Relaxed structures: TaNb2Se6

Biaxial strain was applied to TaNb2Se6 in the (001) plane. Positive strain is tensile. Indices refer to the conventional cell of the ordered crystal (C2/m). On the hexagonal axes of the simpler crystal in which Nb and Ta aren't told apart, (001) is of the type {0001}. The atoms and the rest of the lattice relaxed, so that the only stress is the imposed one.

TaNb2Se6 (C2/m), -3% biaxial strain in the (001) plane, relaxed in PBE+D3(BJ) (VASP):
{"group": "C2/m", "cell": {"a": 17.359, "b": 3.327, "c": 6.226, "beta": 90.29}, "sites": [["Nb", "4i", 0.1725, 0.5, 0.0001], ["Se", "4i", 0.0568, 0.5, 0.2722], ["Se", "4i", 0.1112, 0, 0.7292], ["Se", "4i", 0.2222, 0, 0.2851], ["Ta", "2a", 0, 0, 0]]}

TaNb2Se6 (C2/m), -1.5% biaxial strain in the (001) plane, relaxed in PBE+D3(BJ) (VASP):
{"group": "C2/m", "cell": {"a": 17.628, "b": 3.378, "c": 6.168, "beta": 90.32}, "sites": [["Nb", "4i", 0.173, 0.5, 0.0004], ["Se", "4i", 0.0569, 0.5, 0.2708], ["Se", "4i", 0.1112, 0, 0.7308], ["Se", "4i", 0.2222, 0, 0.2851], ["Ta", "2a", 0, 0, 0]]}

TaNb2Se6 (C2/m), +1.5% biaxial strain in the (001) plane, relaxed in PBE+D3(BJ) (VASP):
{"group": "C2/m", "cell": {"a": 18.165, "b": 3.481, "c": 6.068, "beta": 90.33}, "sites": [["Nb", "4i", 0.1743, 0.5, 0.0006], ["Se", "4i", 0.0569, 0.5, 0.2672], ["Se", "4i", 0.1115, 0, 0.735], ["Se", "4i", 0.2221, 0, 0.2848], ["Ta", "2a", 0, 0, 0]]}

TaNb2Se6 (C2/m), +3% biaxial strain in the (001) plane, relaxed in PBE+D3(BJ) (VASP):
{"group": "C2/m", "cell": {"a": 18.433, "b": 3.533, "c": 6.021, "beta": 90.33}, "sites": [["Nb", "4i", 0.175, 0.5, 0.0006], ["Se", "4i", 0.0569, 0.5, 0.2652], ["Se", "4i", 0.1116, 0, 0.7373], ["Se", "4i", 0.2219, 0, 0.2843], ["Ta", "2a", 0, 0, 0]]}

TaNb2Se6 (C2/m), +3% biaxial strain in the (001) plane, other dimensions held, relaxed in PBE+D3(BJ) (VASP):
{"group": "C2/m", "cell": {"a": 18.433, "b": 3.533, "c": 6.116, "beta": 90.35}, "sites": [["Nb", "4i", 0.175, 0.5, 0.0006], ["Se", "4i", 0.057, 0.5, 0.2616], ["Se", "4i", 0.1116, 0, 0.7408], ["Se", "4i", 0.222, 0, 0.2807], ["Ta", "2a", 0, 0, 0]]}
